Relaxed structures: In4Te2SeS

In In4Te2SeS, a fraction x of the In atoms was replaced by Ga. Every composition used one cell of 8 atoms with 4 of these sites, and the atoms and the lattice relaxed.

In3GaTe2SeS (Cm), relaxed in rev-vdW-DF2 (VASP):
{"group": "Cm", "cell": {"a": 17.11, "b": 4.108, "c": 7.125, "beta": 98.1}, "sites": [["Ga", "2a", 0.3355, 0.5, 0.9435], ["In", "2a", 0.0056, 0.5, 0.4972], ["In", "2a", 0.3421, 0, 0.4503], ["In", "2a", 0.4932, 0.5, 0.9997], ["S", "2a", 0.0616, 0.5, 0.1803], ["Se", "2a", 0.0753, 0, 0.6988], ["Te", "2a", 0.2546, 0.5, 0.5947], ["Te", "2a", 0.259, 0, 0.0778]]}

In2Ga2Te2SeS (Cm), relaxed in rev-vdW-DF2 (VASP):
{"group": "Cm", "cell": {"a": 16.889, "b": 4.038, "c": 6.998, "beta": 98.0}, "sites": [["Ga", "2a", 0.0064, 0.5, 0.4925], ["Ga", "2a", 0.3338, 0.5, 0.9442], ["In", "2a", 0.3501, 0, 0.4516], ["In", "2a", 0.4926, 0.5, 0.0042], ["S", "2a", 0.0617, 0.5, 0.1979], ["Se", "2a", 0.0687, 0, 0.6793], ["Te", "2a", 0.2568, 0, 0.0828], ["Te", "2a", 0.2568, 0.5, 0.5898]]}

InGa3Te2SeS (Cm), relaxed in rev-vdW-DF2 (VASP):
{"group": "Cm", "cell": {"a": 16.79, "b": 3.974, "c": 6.889, "beta": 98.07}, "sites": [["Ga", "2a", 0.0053, 0.5, 0.4958], ["Ga", "2a", 0.342, 0.5, 0.9445], ["Ga", "2a", 0.4924, 0.5, 0.0011], ["In", "2a", 0.3498, 0, 0.4543], ["S", "2a", 0.0531, 0.5, 0.1796], ["Se", "2a", 0.0672, 0, 0.6944], ["Te", "2a", 0.2556, 0.5, 0.5934], ["Te", "2a", 0.2614, 0, 0.0791]]}

Ga4Te2SeS (Cm), relaxed in r2SCAN+D3(BJ) (VASP):
{"group": "Cm", "cell": {"a": 16.484, "b": 3.883, "c": 6.718, "beta": 97.71}, "sites": [["Ga", "2a", 0.3459, 0.5, 0.9517], ["Ga", "2a", 0.3468, 0, 0.4473], ["Ga", "2a", 0.4948, 0.5, 0.0044], ["Ga", "2a", 0.4951, 0, 0.4906], ["S", "2a", 0.0537, 0.5, 0.1838], ["Se", "2a", 0.0611, 0, 0.686], ["Te", "2a", 0.2634, 0, 0.0889], ["Te", "2a", 0.2661, 0.5, 0.5894]]}

Ga4Te2SeS (Cm), relaxed in rev-vdW-DF2 (VASP):
{"group": "Cm", "cell": {"a": 16.428, "b": 3.921, "c": 6.783, "beta": 97.81}, "sites": [["Ga", "2a", 0.3447, 0.5, 0.9514], ["Ga", "2a", 0.346, 0, 0.4469], ["Ga", "2a", 0.4956, 0.5, 0.0048], ["Ga", "2a", 0.4962, 0, 0.491], ["S", "2a", 0.0561, 0.5, 0.1847], ["Se", "2a", 0.064, 0, 0.687], ["Te", "2a", 0.2608, 0, 0.0883], ["Te", "2a", 0.2637, 0.5, 0.5883]]}
